Relaxed structures from a DFT study of Ge on Y's site in Y2O3 (Ia-3)

They can include metastable forms and reference structures, such as a clean host or a free molecule. Learned potentials proposed many of the starting structures, and made any amorphous part.

A periodic cell (GeO48Y31, charge -1), relaxed in DD-RSH-CAM:
80
Lattice="0 0 -10.6087 0 10.6087 0 10.6087 0 0" pbc="T T T"
Y 2.653 2.982 -10.593
Y 0.019 5.294 -10.598
Y 7.952 7.602 -10.574
O 3.818 1.367 -9.557
O 6.766 3.904 -9.585
O 1.502 6.712 -9.55
O 8.885 9.037 -9.287
O 1.391 9.627 -9.295
O 1.076 3.824 -9.21
O 6.337 6.743 -9.219
O 4.259 9.089 -9.22
O 6.636 1.002 -9.142
O 3.92 4.241 -9.132
O 9.256 6.276 -9.109
O 9.309 1.757 -9.039
Y 5.322 2.628 -8.328
Y 10.554 7.976 -8.323
Y 3.008 0.007 -7.97
Y 8.317 0.042 -7.984
Y 2.307 5.311 -7.954
Y 7.618 5.262 -7.965
Y 10.58 2.665 -7.591
Y 5.341 7.949 -7.602
O 1.395 1.033 -6.8
O 3.944 6.344 -6.788
O 6.701 9.569 -6.771
O 4.253 1.467 -6.711
O 6.363 3.798 -6.688
O 9.227 4.28 -6.738
O 1.056 6.802 -6.689
O 9.633 9.137 -6.632
O 6.817 6.677 -6.352
O 3.819 9.216 -6.364
O 1.508 3.946 -6.33
O 9.167 1.393 -6.238
Y 0.009 0.01 -5.283
Y 2.662 2.304 -5.323
Y 7.982 3.003 -5.268
Y 0.014 5.321 -5.299
Y 5.327 5.296 -5.308
Y 2.663 7.597 -5.307
Y 7.984 8.322 -5.314
Y 5.319 10.601 -5.325
O 6.756 1.385 -4.287
O 3.838 3.912 -4.269
O 9.152 6.711 -4.24
O 1.516 9.215 -4.234
O 6.346 9.104 -3.95
O 1.103 1.492 -3.913
O 9.598 3.862 -3.907
O 4.27 6.769 -3.929
O 3.937 1.042 -3.847
O 6.708 4.26 -3.807
O 1.397 6.356 -3.804
O 9.237 9.55 -3.805
Y 5.312 2.639 -3.009
Y 10.607 7.964 -2.996
Y 7.599 0.021 -2.664
Y 3.015 5.28 -2.656
Y 2.372 10.598 -2.691
Y 8.332 5.318 -2.632
Y 10.6 2.647 -2.325
Y 5.341 7.936 -2.32
O 9.026 1.347 -1.793
O 1.416 4.231 -1.464
O 6.691 6.327 -1.489
O 3.949 9.517 -1.507
O 6.253 1.44 -1.394
O 4.253 3.8 -1.387
O 9.594 6.819 -1.366
O 1.133 9.14 -1.363
O 3.839 6.657 -1.064
O 6.8 9.203 -1.059
O 1.532 1.257 -1.018
O 9.15 3.995 -1.02
Ge 0.387 10.438 -0.157
Y 7.996 2.301 -0.033
Y 5.317 5.272 -0.008
Y 2.728 8.256 -0.001
Y 5.326 10.592 -0.01

A periodic cell (GeO48Y31, net moment 1 μB), relaxed in HSE06:
80
Lattice="0 0 -10.6087 0 10.6087 0 10.6087 0 0" pbc="T T T"
Y 2.651 3.014 -10.574
Ge 0.155 0.163 -10.456
O 3.842 1.396 -9.569
O 6.798 3.916 -9.587
O 1.478 6.752 -9.551
O 9.788 1.343 -9.359
O 8.986 9.133 -9.435
O 1.261 9.797 -9.276
O 1.043 3.847 -9.224
O 6.327 6.785 -9.245
O 4.208 9.141 -9.22
O 6.747 1.067 -9.135
O 3.914 4.263 -9.132
O 9.237 6.323 -9.127
Y 5.327 2.661 -8.321
Y 10.548 7.98 -8.345
Y 3.006 0.046 -7.96
Y 2.292 5.333 -7.959
Y 7.604 5.304 -7.977
Y 8.3 10.564 -7.962
Y 0.038 2.66 -7.606
Y 5.293 7.957 -7.625
O 1.387 1.051 -6.771
O 9.226 4.246 -6.816
O 3.914 6.356 -6.8
O 6.677 9.565 -6.803
O 4.254 1.485 -6.701
O 6.348 3.82 -6.697
O 1.024 6.806 -6.703
O 9.585 9.126 -6.66
O 9.134 1.399 -6.406
O 1.479 3.919 -6.358
O 6.781 6.686 -6.366
O 3.795 9.233 -6.373
Y 10.596 0.007 -5.293
Y 2.653 2.298 -5.286
Y 7.951 2.994 -5.318
Y 5.298 5.305 -5.314
Y 10.589 5.317 -5.322
Y 2.636 7.611 -5.314
Y 7.951 8.301 -5.311
Y 5.29 10.595 -5.304
O 6.778 1.374 -4.285
O 3.811 3.921 -4.263
O 9.097 6.675 -4.276
O 1.483 9.244 -4.297
O 1.06 1.486 -3.868
O 9.557 3.817 -3.936
O 4.245 6.789 -3.932
O 6.334 9.104 -3.944
O 3.909 1.033 -3.814
O 6.679 4.253 -3.83
O 1.366 6.335 -3.833
O 9.217 9.562 -3.828
Y 5.298 2.643 -3.007
Y 10.602 7.959 -3
Y 7.611 0.002 -2.661
Y 2.987 5.302 -2.661
Y 8.293 5.309 -2.66
Y 2.268 10.557 -2.639
Y 10.558 2.658 -2.312
Y 5.301 7.958 -2.319
O 9.124 1.188 -1.628
O 1.392 4.217 -1.478
O 6.668 6.344 -1.514
O 1.178 8.995 -1.486
O 3.952 9.592 -1.493
O 6.315 1.489 -1.375
O 4.238 3.802 -1.386
O 9.554 6.792 -1.394
O 3.808 6.685 -1.052
O 6.785 9.225 -1.058
O 9.121 3.96 -1.026
O 1.337 1.269 -0.829
Y 7.973 2.275 -0.064
Y 2.65 8.307 -0.055
Y 0 5.325 -0.017
Y 5.308 5.298 -0.022
Y 7.951 7.618 -0.008
Y 5.317 10.601 -0.003

A periodic cell (GeO48Y31, net moment 1 μB), relaxed in DD-RSH-CAM:
80
Lattice="0 0 -10.6087 0 10.6087 0 10.6087 0 0" pbc="T T T"
Y 2.651 3.02 -10.569
Ge 0.172 0.176 -10.404
O 3.843 1.402 -9.563
O 6.791 3.917 -9.584
O 1.473 6.756 -9.544
O 9.807 1.325 -9.353
O 8.997 9.133 -9.42
O 1.25 9.813 -9.289
O 1.047 3.85 -9.217
O 6.334 6.785 -9.24
O 4.205 9.151 -9.214
O 6.754 1.073 -9.146
O 3.908 4.259 -9.134
O 9.232 6.333 -9.129
Y 5.331 2.661 -8.325
Y 10.544 7.974 -8.341
Y 3.015 0.051 -7.957
Y 2.288 5.336 -7.956
Y 7.602 5.304 -7.975
Y 8.301 10.566 -7.959
Y 0.041 2.663 -7.596
Y 5.292 7.958 -7.621
O 1.391 1.055 -6.767
O 9.225 4.245 -6.811
O 3.912 6.355 -6.796
O 6.678 9.557 -6.8
O 4.25 1.485 -6.704
O 6.348 3.824 -6.701
O 1.03 6.799 -6.703
O 9.577 9.127 -6.662
O 9.14 1.403 -6.408
O 1.477 3.914 -6.358
O 6.778 6.686 -6.371
O 3.802 9.233 -6.376
Y 10.593 0.003 -5.292
Y 2.651 2.292 -5.278
Y 7.948 2.999 -5.318
Y 5.301 5.309 -5.309
Y 10.59 5.313 -5.32
Y 2.638 7.608 -5.317
Y 7.948 8.299 -5.308
Y 5.291 10.599 -5.307
O 6.767 1.38 -4.285
O 3.813 3.918 -4.261
O 9.1 6.672 -4.277
O 1.477 9.239 -4.306
O 1.061 1.474 -3.858
O 9.552 3.825 -3.934
O 4.243 6.785 -3.931
O 6.335 9.109 -3.948
O 3.905 1.032 -3.821
O 6.678 4.249 -3.831
O 1.372 6.332 -3.844
O 9.214 9.558 -3.833
Y 5.289 2.643 -3.011
Y 10.607 7.949 -3.009
Y 7.604 0.007 -2.667
Y 2.99 5.301 -2.66
Y 8.292 5.314 -2.661
Y 2.265 10.537 -2.639
Y 10.552 2.661 -2.313
Y 5.308 7.959 -2.32
O 9.073 1.249 -1.677
O 1.396 4.213 -1.465
O 6.672 6.349 -1.506
O 1.243 8.93 -1.534
O 3.959 9.59 -1.49
O 6.302 1.49 -1.378
O 4.236 3.811 -1.386
O 9.551 6.788 -1.396
O 3.824 6.683 -1.059
O 6.783 9.226 -1.058
O 9.12 3.967 -1.025
O 1.31 1.246 -0.798
Y 7.962 2.279 -0.08
Y 2.66 8.298 -0.059
Y 5.309 5.301 -0.02
Y 10.606 5.325 -0.017
Y 7.955 7.623 -0.009
Y 5.317 10.604 -0.007

A periodic cell (GeO48Y31, net moment 1 μB), relaxed in DD-RSH-CAM:
80
Lattice="0 0 -10.6087 0 10.6087 0 10.6087 0 0" pbc="T T T"
Y 2.649 3.015 -10.558
Y 7.941 7.605 -10.6
Y 5.317 10.587 -10.604
Ge 0.195 0.176 -10.42
O 3.845 1.391 -9.556
O 6.791 3.903 -9.576
O 1.467 6.754 -9.535
O 9.816 1.318 -9.356
O 8.941 9.081 -9.372
O 1.259 9.809 -9.277
O 1.044 3.846 -9.207
O 6.322 6.764 -9.229
O 4.202 9.137 -9.204
O 6.752 1.062 -9.132
O 3.906 4.253 -9.124
O 9.233 6.302 -9.118
Y 5.327 2.652 -8.317
Y 10.529 7.962 -8.33
Y 7.596 5.296 -7.963
Y 3.011 0.041 -7.949
Y 2.284 5.329 -7.949
Y 8.296 10.546 -7.949
Y 0.041 2.651 -7.588
Y 5.296 7.949 -7.609
O 1.391 1.044 -6.754
O 9.222 4.234 -6.799
O 3.908 6.35 -6.786
O 6.675 9.559 -6.782
O 4.252 1.475 -6.694
O 6.348 3.813 -6.691
O 1.024 6.793 -6.695
O 9.585 9.121 -6.641
O 9.137 1.395 -6.398
O 6.774 6.679 -6.356
O 3.799 9.225 -6.366
O 1.471 3.908 -6.348
Y 2.65 2.284 -5.274
Y 7.949 2.993 -5.303
Y 5.297 5.298 -5.301
Y 10.585 5.314 -5.31
Y 2.634 7.6 -5.306
Y 7.95 8.292 -5.299
Y 5.287 10.59 -5.292
Y 10.589 10.607 -5.28
O 6.761 1.373 -4.278
O 3.811 3.91 -4.253
O 9.099 6.671 -4.261
O 1.479 9.233 -4.284
O 9.556 3.825 -3.925
O 4.239 6.779 -3.923
O 6.333 9.1 -3.935
O 3.902 1.03 -3.807
O 1.062 1.475 -3.85
O 6.678 4.244 -3.824
O 1.37 6.33 -3.829
O 9.209 9.549 -3.817
Y 5.293 2.639 -3.002
Y 10.603 7.951 -2.99
Y 7.6 0.003 -2.659
Y 2.992 5.294 -2.65
Y 8.291 5.305 -2.65
Y 2.264 10.545 -2.632
Y 10.545 2.659 -2.307
Y 5.3 7.949 -2.309
O 9.074 1.242 -1.678
O 1.395 4.206 -1.461
O 6.663 6.337 -1.5
O 1.201 8.975 -1.49
O 3.949 9.58 -1.482
O 6.295 1.478 -1.366
O 4.231 3.8 -1.376
O 9.547 6.785 -1.385
O 6.78 9.212 -1.054
O 9.118 3.961 -1.014
O 3.812 6.678 -1.047
O 1.323 1.251 -0.795
Y 7.964 2.265 -0.074
Y 5.306 5.289 -0.01
Y 10.603 5.317 -0.009
Y 2.652 8.299 -0.047

A periodic cell (GeO48Y31, atomic moments summing to 0.8 μB), relaxed in r2SCAN:
80
Lattice="0 0 -10.6087 0 10.6087 0 10.6087 0 0" pbc="T T T"
Y 2.64 2.976 -10.583
Y 5.319 10.595 -10.605
Ge 0.003 0.107 -10.525
O 3.838 1.381 -9.571
O 6.812 3.916 -9.576
O 1.491 6.715 -9.569
O 9.111 9.236 -9.576
O 9.763 1.349 -9.331
O 1.04 3.825 -9.23
O 6.349 6.799 -9.246
O 4.23 9.128 -9.224
O 1.283 9.734 -9.247
O 6.735 1.051 -9.116
O 3.92 4.253 -9.119
O 9.241 6.354 -9.127
Y 10.604 7.994 -8.355
Y 5.319 2.654 -8.304
Y 2.985 0.021 -7.977
Y 2.303 5.317 -7.96
Y 7.62 5.31 -7.969
Y 8.321 10.565 -7.971
Y 0.041 2.639 -7.617
Y 5.299 7.955 -7.625
O 1.389 1.038 -6.776
O 9.239 4.242 -6.824
O 3.925 6.343 -6.804
O 6.687 9.56 -6.81
O 4.261 1.489 -6.687
O 6.355 3.81 -6.691
O 1.035 6.806 -6.703
O 9.579 9.109 -6.69
O 9.128 1.38 -6.404
O 1.495 3.91 -6.355
O 6.792 6.678 -6.359
O 3.801 9.23 -6.363
Y 2.658 2.292 -5.284
Y 7.96 2.982 -5.318
Y 5.305 5.298 -5.309
Y 10.603 5.299 -5.319
Y 2.647 7.607 -5.311
Y 7.956 8.289 -5.314
Y 5.297 10.594 -5.301
Y 10.607 10.603 -5.301
O 6.808 1.36 -4.267
O 3.815 3.916 -4.261
O 9.101 6.66 -4.28
O 1.489 9.232 -4.29
O 1.045 1.478 -3.879
O 9.569 3.785 -3.927
O 4.257 6.789 -3.93
O 6.351 9.1 -3.932
O 3.919 1.026 -3.795
O 6.685 4.245 -3.823
O 1.376 6.325 -3.826
O 9.228 9.562 -3.827
Y 5.31 2.636 -2.997
Y 0.002 7.949 -3.002
Y 2.992 5.293 -2.653
Y 8.3 5.287 -2.661
Y 2.262 10.569 -2.617
Y 7.632 10.586 -2.642
Y 10.579 2.616 -2.276
Y 5.299 7.949 -2.312
O 1.385 4.202 -1.494
O 6.682 6.336 -1.51
O 1.13 9.014 -1.464
O 3.945 9.589 -1.492
O 9.237 1.008 -1.444
O 6.365 1.489 -1.373
O 4.251 3.785 -1.374
O 9.563 6.769 -1.396
O 9.119 3.91 -1.029
O 3.811 6.676 -1.044
O 6.791 9.218 -1.049
O 1.347 1.272 -0.859
Y 7.976 2.27 -0.012
Y 0.007 5.311 -0.013
Y 5.308 5.295 -0.011
Y 7.973 7.62 -0.019
Y 2.631 8.324 -0.039
